Crystal record: Pt7Sn3 (C2/m)

The starting structure is a calculated one from the Alexandria database (agm003291115).

How was it computed?
PBEsol: plane-wave DFT (our DFT code), gave the structure
PET-OMat-S: machine-learned potential, relaxed for itself

Computing times, on virtual CPUs of a shared AMD EPYC server
Method | k-points | One run
PBEsol (our DFT code) | 9×6×9 | 2.2 min on 1 CPU
r2SCAN (VASP) | 9×6×9 | not given
rMS-RPBEl (VASP) | 9×6×9 | not given
HSE06 (our DFT code) | 9×6×9 | 77 s on 16 CPUs
PET-OMat-S | n/a | under 1 s on 1 CPU
One run is the wall time to compute the 10-atom cell from scratch, at fixed geometry with those k-points, plus any analysis of its bands, orbitals and charges, which differs between methods.

The density of states is a broadened average over interpolated bands, and can be 20% or more from the value at the Fermi level itself.

Where are the atoms?
The crystal is monoclinic (C2/m). Its primitive cell in POSCAR format:
Pt7Sn3
1.0
0 3.9333 0
-0.966 0 5.4815
7.71 -1.9667 -0.0054
Sn Pt
3 7
Direct
0 0.5 0
0.1888 0.1276 0.3776
0.8112 0.8724 0.6224
0 0 0
0.2068 0.6421 0.4135
0.7932 0.3579 0.5865
0.4034 0.2012 0.8068
0.5966 0.7988 0.1932
0.4045 0.6981 0.8089
0.5955 0.3019 0.1911

What is known of its stability?
At 0 K, PBEsol finds no imaginary vibration at the zone centre.

What does the calculation predict?
Property | PBEsol | PET-OMat-S
Formation energy (eV/atom) | −0.369 | −0.346
Volume per atom (Å³) | 16.62 | 17.34
Bulk modulus (GPa) | 192 | 159
Density of states at E_F (states/eV per atom) | 0.25 | n/a
Shear modulus (GPa) | 58 | 43
Debye temperature from elasticity (K) | 241 | 209
Highest phonon at Γ (cm⁻¹) | 181 | 169

It has no band gap in PBEsol, and the states at the Fermi level are mainly Pt d. It has none in HSE06 either.